Crystal record: AgMg2BO4 (I-42m)

This crystal was derived from AgZn2BO4 (I-42m) by replacing Zn by Mg.

How was it computed?
Our DFT code relaxed the cell in r2SCAN, with our DFT code's soft PAW datasets, plane waves to 500 eV, Gaussian smearing of 0.1 eV. A copy was also relaxed with the hybrid HSE06 (our DFT code) and PBEsol (our DFT code).

Computing times, on virtual CPUs of a shared AMD EPYC server
Method | k-points | One run
r2SCAN (our DFT code) | 11×11×11 | 71 s on 1 CPU
PBEsol (our DFT code) | 11×11×11 | 47 s on 1 CPU
LAK (VASP) | 11×11×11 | not given
TASK (VASP) | 11×11×11 | not given
HSE12 (VASP) | 3×3×3 | not given
HSE06 (our DFT code) | 3×3×3 | 24 s on 1 CPU
RPA@r2SCAN (VASP) | n/a | not given
One run is the wall time to compute the 8-atom cell from scratch, at fixed geometry with those k-points, plus any analysis of its bands, orbitals and charges, which differs between methods. Semilocal runs correct the energies, forces and stresses of HSE12 (VASP) and HSE06 (our DFT code) for a coarse k-mesh, and a single run's time leaves them out. The RPA's time for a cell covers about twenty starts of its program, on the primitive cell and several k-meshes, which count as one run.

The HSE06 k-mesh is coarse, which can put its gap about 0.05 eV off.

Where are the atoms?
{"space_group": "I-42m (No. 121)", "abc_angstrom": [4.747, 4.747, 7.428], "angles": [90, 90, 90], "sites": [["B", "2b", 0, 0, 0.5], ["O", "8i", 0.3212, 0.3212, 0.1196], ["Mg", "4d", 0, 0.5, 0.25], ["Ag", "2a", 0, 0, 0]]}

Mg has 4 O at 2.00 Å; Ag has 4 O at 2.33 Å; B has 4 O at 1.49 Å.

What is known of its stability?
At 0 K, r2SCAN finds no imaginary vibration at the zone centre. The RPA's numerical error is about 5 meV per atom in a crystal with a clear gap and 15 in one without, or at times three times that, so it doesn't resolve smaller differences. In RPA@r2SCAN (VASP), at the r2SCAN geometry, this crystal's formation energy from the elements is −2.304 eV/atom.

What does the calculation predict?
Property | Method and value
Band gap (eV) | r2SCAN gives 1.77, HSE06 gives 2.84, PBEsol gives 1.18
Formation energy (eV/atom) | r2SCAN gives −2.252, HSE06 gives −2.137, PBEsol gives −2.112
Volume per atom (Å³) | r2SCAN gives 10.46, HSE06 gives 10.46, PBEsol gives 10.46
Bulk modulus (GPa) | PBEsol gives 144
Harmonic-mean electron mass (m_e) | r2SCAN gives 0.370, HSE06 gives 0.380, PBEsol gives 0.355
Harmonic-mean hole mass (m_e) | r2SCAN gives 1.36, HSE06 gives 1.26, PBEsol gives 1.33

In r2SCAN the gap is indirect; the valence edge is mainly O p and Ag d; the conduction edge is mainly Ag s and O s. The cohesive energies that follow leave out zero-point motion and spin-orbit coupling. Auxiliary-field quantum Monte Carlo (AFQMC, in our DFT code with VASP) gives a cohesive energy of 5.18 ± 0.07 eV/atom at the r2SCAN geometry, while PBEsol gives 5.44, r2SCAN gives 5.21, Hartree-Fock gives 3.48 and the RPA on Hartree-Fock's orbitals gives 4.84.